Relaxed structures: Mn3B4

Biaxial strain was applied to Mn3B4 in the (010) plane. Positive strain is tensile. The atoms and the rest of the lattice relaxed, so that the only stress is the imposed one.

Mn3B4 (Immm), -1% biaxial strain in the (010) plane, spin-polarized, relaxed in PBEsol (VASP):
{"group": "Immm", "cell": {"a": 2.888, "b": 2.954, "c": 12.504}, "sites": [["B", "4i", 0, 0, 0.4324], ["B", "4j", 0, 0.5, 0.3562], ["Mn", "2a", 0, 0, 0], ["Mn", "4j", 0, 0.5, 0.1859]]}

Mn3B4 (Immm), +1% biaxial strain in the (010) plane, spin-polarized, relaxed in PBEsol (VASP):
{"group": "Immm", "cell": {"a": 2.918, "b": 2.947, "c": 12.757}, "sites": [["B", "4i", 0, 0, 0.4328], ["B", "4j", 0, 0.5, 0.1438], ["Mn", "2a", 0, 0, 0], ["Mn", "4j", 0, 0.5, 0.3141]]}

Mn3B4 (Immm), +2% biaxial strain in the (010) plane, spin-polarized, relaxed in PBEsol (VASP):
{"group": "Immm", "cell": {"a": 2.902, "b": 2.976, "c": 12.883}, "sites": [["B", "4i", 0, 0, 0.433], ["B", "4j", 0, 0.5, 0.1438], ["Mn", "2a", 0, 0, 0], ["Mn", "4j", 0, 0.5, 0.3142]]}

Mn3B4 (Immm), +2% biaxial strain in the (010) plane, other dimensions held, spin-polarized, relaxed in PBEsol (VASP):
{"group": "Immm", "cell": {"a": 2.935, "b": 2.976, "c": 12.883}, "sites": [["B", "4i", 0, 0, 0.4329], ["B", "4j", 0, 0.5, 0.1434], ["Mn", "2a", 0, 0, 0], ["Mn", "4j", 0, 0.5, 0.314]]}
